Relaxed structures: CdZnTe2

The amount of I in CdZnTe2 was varied, by putting it in place of one Te atom (next to 1 Cd and 3 Zn) in cells of 32 and 8 atoms. In each cell the atoms and the lattice relaxed.

I substituting for Te (next to 1 Cd and 3 Zn) in CdZnTe2 (R3m), 6.25% I, relaxed in r2SCAN (VASP):
{"group": "R3m", "cell": {"a": 9.035, "c": 44.221}, "sites": [["Cd", "3a", 0, 0, 0.127], ["Cd", "3a", 0, 0, 0.8779], ["Cd", "9b", 0.0001, 0.5, 0.8773], ["Cd", "9b", 0.1689, 0.3379, 0.4555], ["I", "3a", 0, 0, 0.058], ["Te", "3a", 0, 0, 0.3121], ["Te", "3a", 0, 0, 0.5676], ["Te", "3a", 0, 0, 0.8136], ["Te", "9b", 0.0031, 0.5016, 0.058], ["Te", "9b", 0.167, 0.3339, 0.901], ["Te", "9b", 0.1671, 0.3342, 0.6451], ["Te", "9b", 0.1691, 0.3382, 0.1462], ["Zn", "3a", 0, 0, 0.3717], ["Zn", "3a", 0, 0, 0.6276], ["Zn", "9b", 0.0308, 0.5154, 0.3707], ["Zn", "9b", 0.1679, 0.3359, 0.9611]]}

I substituting for Te (next to 1 Cd and 3 Zn) in CdZnTe2 (R3m), 6.25% I, relaxed in PBEsol (VASP):
{"group": "R3m", "cell": {"a": 8.947, "c": 43.804}, "sites": [["Cd", "3a", 0, 0, 0.1265], ["Cd", "3a", 0, 0, 0.8779], ["Cd", "9b", 0.167, 0.334, 0.2105], ["Cd", "9b", 0.1685, 0.3371, 0.4555], ["I", "3a", 0, 0, 0.058], ["Te", "3a", 0, 0, 0.3119], ["Te", "3a", 0, 0, 0.5676], ["Te", "3a", 0, 0, 0.8136], ["Te", "9b", 0.0027, 0.5013, 0.058], ["Te", "9b", 0.1669, 0.3338, 0.6451], ["Te", "9b", 0.1672, 0.3344, 0.9009], ["Te", "9b", 0.1689, 0.3378, 0.1462], ["Zn", "3a", 0, 0, 0.3717], ["Zn", "3a", 0, 0, 0.6277], ["Zn", "9b", 0.0242, 0.5121, 0.3712], ["Zn", "9b", 0.1672, 0.3345, 0.9611]]}

I substituting for Te (next to 1 Cd and 3 Zn) in CdZnTe2 (R3m), 25% I, relaxed in r2SCAN (VASP):
8
Lattice="2.3071 3.996 0 -2.3071 3.996 0 0 -2.664 14.8" pbc="T T T"
Te 0 5.328 1.038
Zn 0 2.664 1.78
Te 0 2.664 4.457
Cd 0 0 5.411
Te 0 0 8.301
Cd 0 5.328 9.161
I 0 5.328 12.177
Zn 0 2.664 13.175

I substituting for Te (next to 1 Cd and 3 Zn) in CdZnTe2 (R3m), 25% I, relaxed in PBEsol (VASP):
8
Lattice="2.2843 3.9565 0 -2.2843 3.9565 0 0 -2.6377 14.6453" pbc="T T T"
Te 0 5.275 1.022
Zn 0 2.638 1.756
Te 0 2.638 4.411
Cd 0 0 5.36
Te 0 0 8.215
Cd 0 5.275 9.077
I 0 5.275 12.055
Zn 0 2.638 13.023
